Relaxed structures: Cd4ZnS4Se

In Cd4ZnS4Se, every Cd atom was replaced by Mg, Hg or Pb. Each began in the structure of Cd4ZnS4Se, and the atoms and the lattice relaxed within its symmetry.

Cd4ZnS4Se (R3m), relaxed in r2SCAN (VASP):
{"group": "R3m", "cell": {"a": 4.126, "c": 50.67}, "sites": [["Cd", "3a", 0, 0, 0.0008], ["Cd", "3a", 0, 0, 0.1989], ["Cd", "3a", 0, 0, 0.4017], ["Cd", "3a", 0, 0, 0.5998], ["S", "3a", 0, 0, 0.3515], ["S", "3a", 0, 0, 0.5497], ["S", "3a", 0, 0, 0.7523], ["S", "3a", 0, 0, 0.9506], ["Se", "3a", 0, 0, 0.1465], ["Zn", "3a", 0, 0, 0.7982]]}

Cd4ZnS4Se (R3m), relaxed in PBEsol (VASP):
{"group": "R3m", "cell": {"a": 4.094, "c": 50.247}, "sites": [["Cd", "3a", 0, 0, 0.0008], ["Cd", "3a", 0, 0, 0.199], ["Cd", "3a", 0, 0, 0.4016], ["Cd", "3a", 0, 0, 0.5999], ["S", "3a", 0, 0, 0.3514], ["S", "3a", 0, 0, 0.5498], ["S", "3a", 0, 0, 0.7521], ["S", "3a", 0, 0, 0.9506], ["Se", "3a", 0, 0, 0.1466], ["Zn", "3a", 0, 0, 0.7982]]}

Mg4ZnS4Se (R3m), relaxed in PBEsol (VASP):
{"group": "R3m", "cell": {"a": 3.995, "c": 48.886}, "sites": [["Mg", "3a", 0, 0, 0.0006], ["Mg", "3a", 0, 0, 0.2007], ["Mg", "3a", 0, 0, 0.4007], ["Mg", "3a", 0, 0, 0.6006], ["S", "3a", 0, 0, 0.3506], ["S", "3a", 0, 0, 0.5505], ["S", "3a", 0, 0, 0.7501], ["S", "3a", 0, 0, 0.9506], ["Se", "3a", 0, 0, 0.148], ["Zn", "3a", 0, 0, 0.7976]]}

Hg4ZnS4Se (R3m), relaxed in PBEsol (VASP):
{"group": "R3m", "cell": {"a": 4.126, "c": 50.613}, "sites": [["Hg", "3a", 0, 0, 0.4003], ["Hg", "3a", 0, 0, 0.5982], ["Hg", "3a", 0, 0, 0.8016], ["Hg", "3a", 0, 0, 0.9992], ["S", "3a", 0, 0, 0.0493], ["S", "3a", 0, 0, 0.2474], ["S", "3a", 0, 0, 0.4504], ["S", "3a", 0, 0, 0.6482], ["Se", "3a", 0, 0, 0.8539], ["Zn", "3a", 0, 0, 0.2017]]}

Pb4ZnS4Se (R3m), unstable to distortion according to a learned potential, relaxed in PBEsol (VASP):
{"group": "R3m", "cell": {"a": 4.048, "c": 64.824}, "sites": [["Pb", "3a", 0, 0, 0.4031], ["Pb", "3a", 0, 0, 0.5951], ["Pb", "3a", 0, 0, 0.8071], ["Pb", "3a", 0, 0, 0.9992], ["S", "3a", 0, 0, 0.0479], ["S", "3a", 0, 0, 0.2402], ["S", "3a", 0, 0, 0.4519], ["S", "3a", 0, 0, 0.644], ["Se", "3a", 0, 0, 0.8588], ["Zn", "3a", 0, 0, 0.2028]]}

Hg4ZnS4Se (R3m), held on the lattice of Cd4ZnS4Se, relaxed in r2SCAN (VASP):
{"group": "R3m", "cell": {"a": 4.126, "c": 50.671}, "sites": [["Hg", "3a", 0, 0, 0.0007], ["Hg", "3a", 0, 0, 0.1982], ["Hg", "3a", 0, 0, 0.4019], ["Hg", "3a", 0, 0, 0.5996], ["S", "3a", 0, 0, 0.3519], ["S", "3a", 0, 0, 0.5496], ["S", "3a", 0, 0, 0.7529], ["S", "3a", 0, 0, 0.9508], ["Se", "3a", 0, 0, 0.146], ["Zn", "3a", 0, 0, 0.7985]]}

Hg4ZnS4Se (R3m), held on the lattice of Cd4ZnS4Se, relaxed in PBEsol (VASP):
{"group": "R3m", "cell": {"a": 4.094, "c": 50.246}, "sites": [["Hg", "3a", 0, 0, 0.4004], ["Hg", "3a", 0, 0, 0.5981], ["Hg", "3a", 0, 0, 0.8017], ["Hg", "3a", 0, 0, 0.9992], ["S", "3a", 0, 0, 0.0493], ["S", "3a", 0, 0, 0.2473], ["S", "3a", 0, 0, 0.4504], ["S", "3a", 0, 0, 0.6482], ["Se", "3a", 0, 0, 0.8539], ["Zn", "3a", 0, 0, 0.2016]]}
